Relaxed structures: Ti2N

Films of Ti2N with (101) faces were cut to different thicknesses. Each has the bulk's composition, and bare surfaces. The in-plane lattice was held at the bulk's, and all atoms relaxed.

The (101) surface of Ti2N (I41/amd), 3.7 Å film, relaxed in r2SCAN:
6
Lattice="4.1286 0 0 -2.0643 4.8845 0 0 0 15.6504" pbc="T T F"
Ti 2.064 2.583 6.59
N 2.064 0.785 7.296
Ti 0 0.774 7.575
Ti 0 3.862 8.076
N 2.064 3.851 8.355
Ti 2.064 2.054 9.06

The (101) surface of Ti2N (I41/amd), 3.7 Å film, relaxed in PBEsol:
6
Lattice="4.1062 0 0 -2.0531 4.8434 0 0 0 15.6504" pbc="T T F"
Ti 2.053 2.595 6.595
N 2.053 0.795 7.277
Ti 0 0.764 7.56
Ti 0 3.834 8.09
N 2.053 3.802 8.373
Ti 2.053 2.003 9.055

The (101) surface of Ti2N (I41/amd), 7.4 Å film, relaxed in r2SCAN:
12
Lattice="4.1286 0 0 -2.0643 4.8845 0 0 0 19.3694" pbc="T T F"
Ti 2.064 2.634 6.607
N 2.064 0.861 7.281
Ti 0 0.868 7.608
N 2.064 3.778 8.231
Ti 0 3.946 8.247
Ti 2.064 1.919 9.196
Ti 2.064 4.473 10.174
Ti 0 2.446 11.122
N 2.064 2.614 11.138
Ti 2.064 0.639 11.761
N 0 0.646 12.088
Ti 2.064 3.757 12.763

The (101) surface of Ti2N (I41/amd), 7.4 Å film, relaxed in PBEsol:
12
Lattice="4.1062 0 0 -2.0531 4.8434 0 0 0 19.3694" pbc="T T F"
Ti 2.053 2.64 6.617
N 2.053 0.857 7.289
Ti 0 0.835 7.579
Ti 0 3.907 8.223
N 2.053 3.741 8.262
Ti 2.053 1.899 9.193
Ti 2.053 4.439 10.177
Ti 0 2.431 11.147
N 2.053 2.597 11.107
Ti 2.053 0.659 11.79
N 0 0.638 12.081
Ti 2.053 3.698 12.752

The (101) surface of Ti2N (I41/amd), 11.2 Å film, relaxed in r2SCAN:
18
Lattice="4.1286 0 0 -2.0643 4.8845 0 0 0 23.0884" pbc="T T F"
Ti 2.064 2.626 6.597
N 2.064 0.847 7.259
Ti 0 0.853 7.587
N 2.064 3.782 8.242
Ti 0 3.936 8.209
Ti 2.064 1.921 9.169
Ti 2.064 4.489 10.2
Ti 0 2.482 11.129
N 2.064 2.641 11.093
N 0 0.621 11.995
Ti 2.064 0.781 11.959
Ti 2.064 3.658 12.888
Ti 0 1.341 13.919
N 2.064 4.364 14.846
Ti 0 4.211 14.879
Ti 2.064 2.409 15.501
N 0 2.415 15.83
Ti 0 0.636 16.492

The (101) surface of Ti2N (I41/amd), 14.9 Å film, relaxed in r2SCAN:
24
Lattice="4.1286 0 0 -2.0643 4.8845 0 0 0 26.8074" pbc="T T F"
Ti 2.064 2.632 6.587
N 2.064 0.854 7.248
Ti 0 0.858 7.58
N 2.064 3.787 8.229
Ti 0 3.945 8.202
Ti 2.064 1.926 9.157
Ti 2.064 4.49 10.191
Ti 0 2.479 11.12
N 2.064 2.64 11.08
Ti 2.064 0.776 11.928
N 0 0.625 12.001
Ti 2.064 3.655 12.87
Ti 0 1.362 13.938
N 2.064 4.393 14.806
Ti 0 4.242 14.879
N 0 2.377 15.727
Ti 2.064 2.539 15.687
Ti 0 0.528 16.616
Ti 0 3.092 17.65
Ti 2.064 1.073 18.605
N 0 1.231 18.579
Ti 2.064 4.16 19.227
N 0 4.164 19.559
Ti 0 2.385 20.221

The (101) surface of Ti2N (I41/amd), 14.9 Å film, relaxed in PBEsol:
24
Lattice="4.1062 0 0 -2.0531 4.8434 0 0 0 26.8074" pbc="T T F"
Ti 2.053 2.631 6.618
N 2.053 0.846 7.284
Ti 0 0.821 7.578
Ti 0 3.899 8.213
N 2.053 3.741 8.276
Ti 2.053 1.898 9.181
Ti 2.053 4.447 10.211
Ti 0 2.456 11.14
N 2.053 2.613 11.091
Ti 2.053 0.767 11.941
N 0 0.617 12.009
Ti 2.053 3.624 12.873
Ti 0 1.352 13.935
N 2.053 4.358 14.798
Ti 0 4.209 14.867
N 0 2.363 15.716
Ti 2.053 2.52 15.667
Ti 0 0.529 16.597
Ti 0 3.078 17.627
N 0 1.234 18.531
Ti 2.053 1.077 18.595
Ti 2.053 4.154 19.23
N 0 4.129 19.523
Ti 0 2.345 20.189
